Crystal record: Sc2H2IBr3 (P3m1)

This crystal was built from Sc2H2ClBr3 (P3m1) by replacing Cl by I.

VASP relaxed the cell in HSE06+D3, with PBE PAW potentials (H, Sc_sv, Br, I_GW), a 520 eV cutoff, Gaussian smearing of 0.02 eV, 25% exact exchange screened at 0.2 1/Å, and energies, forces and stresses corrected to twice the k-points along each axis by r2SCAN's change. A copy was also relaxed with r2SCAN+D3(BJ) (our DFT code).

Computing times, on virtual CPUs of a shared AMD EPYC server
Method | k-points | One run
HSE06+D3 (VASP) | 4×4×1 | not given
r2SCAN+D3(BJ) (our DFT code) | 8×8×2 | 44 s on 1 CPU
r2SCAN (Quantum ESPRESSO) | 8×8×2 | not given
TASK (GPAW) | 8×8×2 | not given
HISS (our DFT code) | 5×5×1 | 39 s on 1 CPU
RPA@r2SCAN (VASP) | n/a | not given
HSE06+BSE (VASP) | 10×10×3 | not given
One run is the wall time to compute the 8-atom cell from scratch, at fixed geometry with those k-points, plus any analysis of its bands, orbitals and charges, which differs between methods. Semilocal runs correct the energies, forces and stresses of HSE06+D3 (VASP) for a coarse k-mesh, and a single run's time leaves them out. The time of a method with +BSE in its name includes its semilocal bands and screening, but not the run whose gap it borrows. The RPA's time for a cell covers about twenty starts of its program, on the primitive cell and several k-meshes, which count as one run.

Spin-orbit coupling is left out of the properties listed below, though the crystal holds I. The formation energy's elemental references include the Br2 molecule and the I2 molecule. HSE06+D3 (VASP): In tests on layered crystals, this functional mostly had a layer's own lattice within 1%, but put the layers 2 to 3% too far apart. The HSE06+D3 k-mesh is coarse, which can put its gap about 0.1 eV off.

The crystal is trigonal (P3m1). Its primitive cell in JSON:
{"lattice_angstrom": [[3.6404, 0.0, 0.0], [-1.8202, 3.1527, 0.0], [0.0, 0.0, 14.5265]], "species": ["H", "H", "I", "Sc", "Sc", "Br", "Br", "Br"], "fractional": [[0.3333, 0.6667, 0.5061], [0.6667, 0.3333, 0.9946], [0.6667, 0.3333, 0.3684], [0.0, 0.0, 0.9943], [0.0, 0.0, 0.5097], [0.3333, 0.6667, 0.1196], [0.3333, 0.6667, 0.8696], [0.6667, 0.3333, 0.6339]]}

Method | Band gap (eV) | Formation energy (eV/atom) | Volume per atom (Å³) | Harmonic-mean electron mass (m_e)
HSE06+D3 | 3.10 | n/a | 20.84 | n/a
r2SCAN+D3(BJ) | 2.40 | −1.582 | 20.37 | 1.749

In HSE06+D3 the gap is indirect; the valence edge is mainly I p. Local-orbital LDA in the program SIESTA disagrees on the harmonic-mean electron mass, giving 1.258 m_e. GLLB-SC in the program GPAW has no result, as it didn't converge within the allowed steps. Excitons were added by the Bethe-Salpeter equation (HSE06+BSE, in VASP), on r2SCAN bands moved rigidly to the gap of HSE06+D3. The equation's k-mesh and limited bands can put its refractive index 5% off, or 10% near the absorption edge. HSE06's gap is often 1 to 3 eV too narrow in a wide-gap crystal, and about 1 eV in a thin film, which puts the excitons too low by as much, and an index up to 15% too high. In HSE06+BSE, the mean refractive index at 589 nm is 2.62.

At 0 K, HSE06+D3 finds no imaginary vibration at the zone centre. The RPA's numerical error is about 5 meV per atom in a crystal with a clear gap and 15 in one without, or at times three times that, so it doesn't resolve smaller differences. In RPA@r2SCAN (VASP), at the HSE06+D3 geometry, this crystal's formation energy from the elements is −1.469 eV/atom.